Relaxed structures: ScAs

Biaxial strain was applied to ScAs in the (001) plane. Positive strain is tensile. The atoms and the rest of the lattice relaxed, so that the only stress is the imposed one.

ScAs (Fm-3m), -2% biaxial strain in the (001) plane, relaxed in PBEsol (our DFT code):
{"group": "I4/mmm", "cell": {"a": 3.749, "c": 5.443}, "sites": [["As", "2b", 0, 0, 0.5], ["Sc", "2a", 0, 0, 0]]}

ScAs (Fm-3m), -2% biaxial strain in the (001) plane, relaxed in PBE (GPAW):
{"group": "I4/mmm", "cell": {"a": 3.799, "c": 5.519}, "sites": [["As", "2b", 0, 0, 0.5], ["Sc", "2a", 0, 0, 0]]}

ScAs (Fm-3m), -2% biaxial strain in the (001) plane, relaxed in r2SCAN (our DFT code):
{"group": "I4/mmm", "cell": {"a": 3.794, "c": 5.513}, "sites": [["As", "2b", 0, 0, 0.5], ["Sc", "2a", 0, 0, 0]]}

ScAs (Fm-3m), -1% biaxial strain in the (001) plane, relaxed in PBEsol (our DFT code):
{"group": "I4/mmm", "cell": {"a": 3.788, "c": 5.427}, "sites": [["As", "2b", 0, 0, 0.5], ["Sc", "2a", 0, 0, 0]]}

ScAs (Fm-3m), -1% biaxial strain in the (001) plane, relaxed in PBE (GPAW):
{"group": "I4/mmm", "cell": {"a": 3.838, "c": 5.5}, "sites": [["As", "2b", 0, 0, 0.5], ["Sc", "2a", 0, 0, 0]]}

ScAs (Fm-3m), -1% biaxial strain in the (001) plane, relaxed in r2SCAN (our DFT code):
{"group": "I4/mmm", "cell": {"a": 3.833, "c": 5.494}, "sites": [["As", "2b", 0, 0, 0.5], ["Sc", "2a", 0, 0, 0]]}

ScAs (Fm-3m), +1% biaxial strain in the (001) plane, relaxed in PBEsol (our DFT code):
{"group": "I4/mmm", "cell": {"a": 3.864, "c": 5.395}, "sites": [["As", "2b", 0, 0, 0.5], ["Sc", "2a", 0, 0, 0]]}

ScAs (Fm-3m), +1% biaxial strain in the (001) plane, relaxed in r2SCAN (our DFT code):
{"group": "I4/mmm", "cell": {"a": 3.91, "c": 5.456}, "sites": [["As", "2b", 0, 0, 0.5], ["Sc", "2a", 0, 0, 0]]}

ScAs (Fm-3m), +2% biaxial strain in the (001) plane, relaxed in PBEsol (our DFT code):
{"group": "I4/mmm", "cell": {"a": 3.902, "c": 5.379}, "sites": [["As", "2b", 0, 0, 0.5], ["Sc", "2a", 0, 0, 0]]}

ScAs (Fm-3m), +2% biaxial strain in the (001) plane, relaxed in r2SCAN (our DFT code):
{"group": "I4/mmm", "cell": {"a": 3.949, "c": 5.438}, "sites": [["As", "2b", 0, 0, 0.5], ["Sc", "2a", 0, 0, 0]]}

ScAs (Fm-3m), +2% biaxial strain in the (001) plane, other dimensions held, relaxed in PBEsol (our DFT code):
{"group": "I4/mmm", "cell": {"a": 3.902, "c": 5.411}, "sites": [["As", "2b", 0, 0, 0.5], ["Sc", "2a", 0, 0, 0]]}

ScAs (Fm-3m), +2% biaxial strain in the (001) plane, other dimensions held, relaxed in r2SCAN (our DFT code):
{"group": "I4/mmm", "cell": {"a": 3.949, "c": 5.475}, "sites": [["As", "2b", 0, 0, 0.5], ["Sc", "2a", 0, 0, 0]]}
